In2Al3P4Sb (Imm2)

This crystal was built from In2Ga3As4Sb (Imm2; itself made from GaAs by substitution) by replacing Ga by Al, then replacing As by P.

Method
Structure relaxed by r2SCAN in the program VASP. Also run on that structure: the hybrid HSE06 (VASP). Relaxed separately: PBEsol (VASP).

Computing times, on virtual CPUs of a shared Intel Xeon server
Method | k-points | One run
r2SCAN (VASP) | 6×6×6 | not given
r2SCAN (GPAW) | 6×6×6 | 12 min on 8 CPUs
PBEsol (VASP) | 6×6×6 | not given
MS1 (VASP) | 6×6×6 | not given
MS2 (GPAW) | 6×6×6 | 35 min on 2 CPUs
DD-r2SCANH (VASP) | 3×3×3 | not given
HSE06 (VASP) | 3×3×3 | not given
One run is the wall time to compute the 10-atom cell from scratch, at fixed geometry with those k-points, plus any analysis of its bands, orbitals and charges, which differs between methods. One run of DD-r2SCANH (VASP) leaves out the run for its permittivity.

Spin-orbit coupling is left out of the properties listed below, though the crystal holds Sb. The formation energy's elemental references include orthorhombic P.

Structure
data_In2Al3P4Sb
_symmetry_space_group_name_H-M 'Imm2'
_symmetry_Int_Tables_number 44
_cell_length_a 4.083
_cell_length_b 20.402
_cell_length_c 5.791
_cell_angle_alpha 90
_cell_angle_beta 90
_cell_angle_gamma 90
loop_
_atom_site_label
_atom_site_fract_x
_atom_site_fract_y
_atom_site_fract_z
Al1 0 0.1044 0.9901
Al2 0 0.5 0.0472
P1 0 0.1984 0.2244
P2 0 0.4016 0.2684
In1 0 0.3043 0.9866
Sb1 0 0 0.264

Stability
At 0 K, PBEsol finds no imaginary vibration at the zone centre.

Properties
Band gap (eV): r2SCAN gives 1.32, HSE06 gives 1.70, PBEsol gives 0.94
Formation energy (eV/atom): r2SCAN gives −0.475, PBEsol gives −0.314
Volume per atom (Å³): r2SCAN gives 24.12, PBEsol gives 23.94
Bulk modulus (GPa): r2SCAN gives 73, PBEsol gives 71

In r2SCAN the gap is direct; the valence edge is mainly Sb p. The tight-binding model GFN1-xTB has no result, as it failed a test of convergence.